Relaxed structures: Sr2CdO3

One point defect at a time was put into Sr2CdO3: O vacancy (site 2 of 2); Cd-on-Sr antisite; F interstitial. The perfect cell has 30 atoms. Its lattice was held, and the atoms relaxed.

Sr2CdO3 (Immm), relaxed in r2SCAN+D4:
{"group": "Immm", "cell": {"a": 3.528, "b": 5.045, "c": 10.486}, "sites": [["Cd", "2a", 0, 0, 0], ["O", "2d", 0, 0.5, 0], ["O", "4j", 0, 0.5, 0.3433], ["Sr", "4i", 0, 0, 0.3357]]}

A neutral O vacancy (site 2 of 2) in Sr2CdO3 (Immm), 30-atom cell, relaxed in HSE06:
29
Lattice="5.2936 -2.5268 5.2556 -5.2936 2.5268 5.2556 -7.0581 -5.0535 0" pbc="T T T"
Sr -1.765 -2.527 1.74
Sr -5.309 -2.393 1.722
O -1.759 -0.004 1.658
Sr -3.531 0.007 3.523
Sr -3.451 -5.054 3.595
O -7.091 -2.538 3.615
O -3.598 -2.549 3.55
O 0.069 -2.505 3.55
Sr -0.078 0 3.595
O -5.294 -5.054 5.199
O -1.748 -4.846 5.245
Cd -5.324 -2.548 5.241
Cd 1.795 -2.505 5.241
O -1.781 -0.207 5.245
O 1.755 -5.009 5.266
Cd -1.765 -2.527 5.251
Cd -8.964 -2.425 5.311
O -5.284 -0.045 5.266
Cd -5.152 2.425 5.311
O -7.064 -2.522 6.913
O -3.552 -2.547 6.938
O 0.023 -2.507 6.938
Sr -3.525 -5.06 6.977
Sr -7.062 -5.047 6.977
Sr -3.514 -0.134 6.978
O -5.294 -5.054 8.705
Sr -5.291 -2.534 8.778
Sr -1.765 -2.527 8.814
O -1.732 0.011 8.871

A neutral O vacancy (site 2 of 2) in Sr2CdO3 (Immm), 30-atom cell, relaxed in PBEsol:
29
Lattice="5.2784 -2.5151 5.2137 -5.2784 2.5151 5.2137 -7.0379 -5.0301 0" pbc="T T T"
Sr -1.759 -2.515 1.727
Sr -5.292 -2.393 1.713
O -1.761 -0.002 1.66
O -3.576 -2.536 3.521
O 0.057 -2.494 3.521
Sr -3.528 0.012 3.496
Sr -3.441 -5.032 3.562
O -7.069 -2.527 3.572
Sr -0.078 0.002 3.562
O -5.278 -5.03 5.155
O 1.748 -4.98 5.229
O -1.74 -4.863 5.202
Cd -5.305 -2.532 5.204
Cd -1.759 -2.515 5.207
Cd 1.786 -2.498 5.204
O -1.779 -0.167 5.202
O -5.267 -0.05 5.229
Cd -8.928 -2.444 5.26
Cd -5.148 2.444 5.26
Sr -7.043 -5.023 6.92
Sr -3.514 -5.037 6.92
O -7.036 -2.513 6.874
O -3.527 -2.531 6.889
O 0.008 -2.5 6.889
Sr -3.506 -0.122 6.926
O -5.278 -5.03 8.624
Sr -5.269 -2.527 8.709
Sr -1.759 -2.515 8.747
O -1.728 0.012 8.786

A neutral O vacancy (site 2 of 2) in Sr2CdO3 (Immm), 30-atom cell, relaxed in r2SCAN:
29
Lattice="5.3047 -2.5296 5.2549 -5.3047 2.5296 5.2549 -7.0729 -5.0591 0" pbc="T T T"
Sr -1.768 -2.53 1.739
Sr -5.318 -2.406 1.727
O -1.77 -0.003 1.662
Sr -3.544 0.01 3.521
Sr -3.457 -5.062 3.589
O -3.595 -2.551 3.556
O -7.106 -2.541 3.611
O 0.058 -2.508 3.556
Sr -0.08 0.003 3.589
O -5.305 -5.059 5.196
O -1.749 -4.88 5.244
Cd -5.332 -2.546 5.243
Cd -1.768 -2.53 5.248
Cd 1.796 -2.513 5.243
O -1.788 -0.179 5.244
O 1.758 -5.002 5.267
Cd -8.98 -2.452 5.31
O -5.294 -0.057 5.267
Cd -5.166 2.452 5.31
O -7.071 -2.526 6.917
O -3.548 -2.547 6.933
O 0.012 -2.512 6.933
Sr -7.077 -5.052 6.974
Sr -3.532 -5.066 6.974
Sr -3.523 -0.123 6.981
O -5.305 -5.059 8.703
Sr -5.297 -2.539 8.776
Sr -1.768 -2.53 8.812
O -1.735 0.011 8.866

A neutral O vacancy (site 2 of 2) in Sr2CdO3 (Immm), 30-atom cell, relaxed in r2SCAN+D4:
29
Lattice="5.2913 -2.5223 5.2432 -5.2913 2.5223 5.2432 -7.0551 -5.0447 0" pbc="T T T"
Sr -1.764 -2.522 1.734
Sr -5.304 -2.403 1.725
O -1.764 -0.003 1.659
Sr -3.537 0.01 3.512
Sr -3.449 -5.049 3.579
O -7.086 -2.534 3.601
O -3.579 -2.544 3.55
O 0.052 -2.501 3.55
Sr -0.078 0.005 3.579
O -5.291 -5.045 5.185
O -1.742 -4.885 5.233
Cd -5.319 -2.538 5.232
Cd -1.764 -2.522 5.235
Cd 1.792 -2.507 5.232
O -1.785 -0.16 5.233
O 1.752 -4.983 5.255
Cd -12.203 -2.587 5.302
Cd -8.963 -2.458 5.302
O -5.28 -0.062 5.255
O -7.055 -2.52 6.902
O -3.535 -2.539 6.914
O 0.007 -2.505 6.914
Sr -3.522 -5.052 6.959
Sr -7.06 -5.037 6.959
Sr -3.515 -0.119 6.968
O -5.291 -5.045 8.682
Sr -5.282 -2.533 8.755
Sr -1.764 -2.522 8.793
O -1.733 0.012 8.844

A neutral Cd-on-Sr antisite in Sr2CdO3 (Immm), 30-atom cell, relaxed in HSE06:
30
Lattice="5.2936 -2.5268 5.2556 -5.2936 2.5268 5.2556 -7.0581 -5.0535 0" pbc="T T T"
O -1.752 -0.009 1.644
O -5.226 -5.044 1.677
Sr -5.277 -2.561 1.734
Sr -1.779 -2.569 1.742
Sr -7.014 -5.052 3.522
Sr -3.519 -0.002 3.531
Cd -3.529 -5.054 3.582
O -3.527 -2.615 3.614
O -7.052 -2.513 3.619
O 0 -2.527 3.614
O -1.811 -5.086 5.21
O -5.247 -5.021 5.21
O 1.755 -5.014 5.246
Cd -5.254 -2.543 5.229
Cd 5.254 -2.511 5.229
O -1.755 -0.04 5.246
Cd -8.823 -2.527 5.282
Cd -1.76 -2.516 5.254
Cd 1.76 -2.538 5.254
O -5.294 0 5.253
Sr -3.529 -5.054 6.942
O -7.126 -2.536 6.933
O -3.541 -2.518 6.899
O 0 -2.527 6.909
Sr -7.075 -5.02 6.989
Sr -3.515 0.043 6.997
Sr -5.338 -2.528 8.777
Sr -1.775 -2.524 8.786
O -5.3 -5.068 8.874
O -1.767 0.088 8.87

A neutral Cd-on-Sr antisite in Sr2CdO3 (Immm), 30-atom cell, relaxed in PBEsol:
30
Lattice="5.2784 -2.5151 5.2137 -5.2784 2.5151 5.2137 -7.0379 -5.0301 0" pbc="T T T"
O -1.746 -0.01 1.646
O -5.216 -5.022 1.657
Sr -1.777 -2.559 1.731
Sr -5.263 -2.55 1.721
Sr -6.993 -5.029 3.491
Cd -3.519 -5.03 3.549
Sr -3.508 -0.006 3.502
O -3.521 -2.604 3.583
O -7.034 -2.499 3.576
O 0 -2.515 3.571
O -1.799 -5.055 5.172
O -5.239 -5.006 5.172
O 1.749 -4.986 5.204
Cd -8.797 -2.515 5.229
Cd -5.246 -2.523 5.193
Cd -1.753 -2.508 5.216
Cd 1.753 -2.523 5.216
Cd 5.246 -2.507 5.193
O -5.278 0 5.215
O -1.749 -0.044 5.204
Sr -7.054 -4.995 6.935
Sr -3.519 -5.03 6.881
O -7.1 -2.524 6.871
O -3.532 -2.505 6.86
O 0 -2.515 6.869
Sr -3.502 0.044 6.945
Sr -5.323 -2.516 8.705
Sr -1.77 -2.509 8.716
O -5.282 -5.046 8.789
O -1.757 0.088 8.797

A neutral Cd-on-Sr antisite in Sr2CdO3 (Immm), 30-atom cell, relaxed in r2SCAN:
30
Lattice="5.3047 -2.5296 5.2549 -5.3047 2.5296 5.2549 -7.0729 -5.0591 0" pbc="T T T"
O -1.755 -0.01 1.648
O -5.239 -5.05 1.672
Sr -5.29 -2.562 1.734
Sr -1.784 -2.573 1.744
Sr -7.029 -5.058 3.518
Sr -3.526 -0.009 3.529
Cd -3.536 -5.059 3.578
O -3.537 -2.622 3.615
O -7.069 -2.514 3.615
O 0 -2.53 3.61
O -1.813 -5.086 5.21
O -5.26 -5.033 5.21
O 1.758 -5.016 5.245
Cd -5.272 -2.543 5.233
Cd 5.272 -2.516 5.233
O -1.758 -0.043 5.245
Cd -8.841 -2.53 5.277
Cd -1.765 -2.526 5.254
Cd 1.765 -2.533 5.254
O -5.305 0 5.254
Sr -3.536 -5.059 6.945
O -7.138 -2.539 6.927
O -3.55 -2.52 6.903
O 0 -2.53 6.912
Sr -7.088 -5.027 6.989
Sr -3.52 0.043 6.999
Sr -5.349 -2.53 8.773
Sr -1.779 -2.521 8.784
O -5.309 -5.075 8.87
O -1.767 0.093 8.87

A neutral Cd-on-Sr antisite in Sr2CdO3 (Immm), 30-atom cell, relaxed in r2SCAN+D4:
30
Lattice="5.2913 -2.5223 5.2432 -5.2913 2.5223 5.2432 -7.0551 -5.0447 0" pbc="T T T"
O -1.75 -0.01 1.645
O -5.227 -5.035 1.668
Sr -5.277 -2.554 1.731
Sr -1.78 -2.565 1.741
Sr -7.012 -5.044 3.509
Sr -3.517 -0.011 3.52
Cd -3.528 -5.045 3.567
O -3.529 -2.615 3.606
O -7.051 -2.506 3.606
O 0 -2.522 3.6
O -1.808 -5.068 5.199
O -5.247 -5.021 5.199
O 1.754 -5.003 5.233
Cd -5.261 -2.535 5.222
Cd -1.761 -2.521 5.242
Cd 1.761 -2.524 5.242
Cd 5.261 -2.51 5.222
O -5.291 0 5.243
O -1.754 -0.042 5.233
Cd -8.819 -2.522 5.264
Sr -3.528 -5.045 6.931
O -7.12 -2.532 6.912
O -3.541 -2.512 6.888
O 0 -2.522 6.898
Sr -7.069 -5.013 6.974
Sr -3.511 0.042 6.984
O -5.296 -5.061 8.849
Sr -5.335 -2.523 8.753
Sr -1.774 -2.512 8.763
O -1.762 0.093 8.85

A neutral F interstitial in Sr2CdO3 (Immm), 30-atom cell, spin-polarized, relaxed in HSE06:
31
Lattice="5.2936 -2.5268 5.2556 -5.2936 2.5268 5.2556 -7.0581 -5.0535 0" pbc="T T T"
Cd -0.037 0.005 0.053
F -3.523 -3.79 1.171
O -5.59 -5.197 1.72
O -1.828 0.033 1.713
Sr -5.364 -2.519 1.771
Sr -1.711 -2.485 1.772
Sr -3.51 -5.005 3.392
Sr -3.568 -0.051 3.542
Sr -0.027 -0.025 3.55
O -7.105 -2.525 3.6
O -3.571 -2.515 3.739
O -0.044 -2.535 3.667
Cd -8.841 -2.873 5.037
O -5.274 -5.143 5.214
O -1.769 -5.052 5.242
O 1.81 -4.454 5.186
Cd -1.766 -2.59 5.309
Cd -5.259 -2.483 5.325
Cd 1.783 -2.299 5.268
O -5.312 -0.057 5.286
O -1.788 0 5.322
Sr -3.535 -5.04 6.938
Sr -7.024 -5.068 7.024
O -6.735 -2.664 6.99
O -3.439 -2.548 6.972
O -0.033 -2.524 6.97
Sr -3.553 -0.04 7.041
Sr -5.268 -2.565 8.83
Sr -1.726 -2.517 8.79
O -5.262 -5.091 8.873
O -1.709 0.034 8.882

A neutral F interstitial in Sr2CdO3 (Immm), 30-atom cell, spin-polarized, relaxed in PBEsol:
31
Lattice="5.2784 -2.5151 5.2137 -5.2784 2.5151 5.2137 -7.0379 -5.0301 0" pbc="T T T"
F -3.497 -3.886 1.313
O -5.611 -5.171 1.688
Sr -5.314 -2.515 1.727
Sr -1.741 -2.469 1.727
O -1.829 0.046 1.71
Sr -3.485 -5.007 3.41
Sr -3.565 -0.033 3.515
Sr -0.042 -0.008 3.515
O -7.085 -2.505 3.552
O -0.097 -2.496 3.613
O -3.593 -2.502 3.732
Cd -8.816 -2.829 4.988
O -5.258 -5.241 5.158
O -1.765 -5.02 5.192
O 1.798 -4.428 5.162
Cd 5.238 -2.499 5.241
Cd 1.766 -2.365 5.217
O -5.292 -0.042 5.247
Cd -1.759 -2.559 5.276
Cd -5.228 -2.421 5.265
O -1.793 0.012 5.28
Sr -3.52 -5.001 6.885
O -6.647 -2.668 6.896
O -3.421 -2.522 6.921
O -0.042 -2.509 6.931
Sr -3.544 -0.022 6.991
Sr 0.04 -0.019 6.953
Sr -1.75 -2.493 8.742
O -5.241 -5.052 8.781
Sr -5.222 -2.529 8.776
O -1.658 0.05 8.771

A neutral F interstitial in Sr2CdO3 (Immm), 30-atom cell, spin-polarized, relaxed in r2SCAN:
31
Lattice="5.3047 -2.5296 5.2549 -5.3047 2.5296 5.2549 -7.0729 -5.0591 0" pbc="T T T"
F -3.519 -3.881 1.278
O -5.629 -5.202 1.703
Sr -5.347 -2.526 1.748
O -1.839 0.044 1.705
Sr -1.743 -2.488 1.751
Sr -3.503 -5.027 3.414
Sr -3.583 -0.04 3.538
Sr -0.037 -0.011 3.543
O -7.119 -2.523 3.599
O -0.073 -2.516 3.657
O -3.594 -2.516 3.755
Cd -8.862 -2.859 5.043
O -5.284 -5.244 5.202
O -1.774 -5.051 5.236
O 1.808 -4.438 5.208
Cd -1.771 -2.574 5.316
Cd 5.268 -2.517 5.286
Cd -5.261 -2.445 5.311
Cd 1.779 -2.357 5.252
O -5.321 -0.044 5.284
O -1.798 0 5.318
Sr -3.539 -5.032 6.939
O -6.699 -2.678 6.965
O -3.445 -2.541 6.969
O -0.045 -2.524 6.976
Sr -3.563 -0.03 7.043
Sr 0.041 -0.019 7.014
Sr -5.253 -2.551 8.845
Sr -1.756 -2.509 8.808
O -5.267 -5.089 8.865
O -1.682 0.047 8.853

A neutral F interstitial in Sr2CdO3 (Immm), 30-atom cell, spin-polarized, relaxed in r2SCAN+D4:
31
Lattice="5.2913 -2.5223 5.2432 -5.2913 2.5223 5.2432 -7.0551 -5.0447 0" pbc="T T T"
Cd -0.036 0.011 0.031
F -3.511 -3.861 1.26
O -5.605 -5.188 1.699
Sr -5.334 -2.516 1.746
O -1.831 0.045 1.702
Sr -1.735 -2.481 1.751
Sr -3.493 -5.011 3.4
Sr -3.575 -0.042 3.528
Sr -0.035 -0.01 3.533
O -7.1 -2.517 3.593
O -0.067 -2.51 3.649
O -3.583 -2.51 3.742
Cd -8.843 -2.858 5.034
O -5.27 -5.214 5.19
O -1.77 -5.04 5.225
O 1.804 -4.42 5.201
Cd 1.776 -2.342 5.239
Cd -1.767 -2.565 5.303
Cd -5.251 -2.447 5.299
O -5.307 -0.043 5.272
O -1.793 -0.01 5.305
Sr -3.53 -5.018 6.924
O -6.69 -2.668 6.956
O -3.44 -2.537 6.956
O -0.046 -2.515 6.961
Sr -3.554 -0.034 7.028
Sr 0.039 -0.019 7
O -5.256 -5.076 8.844
Sr -5.239 -2.547 8.828
Sr -1.753 -2.504 8.792
O -1.683 0.047 8.833
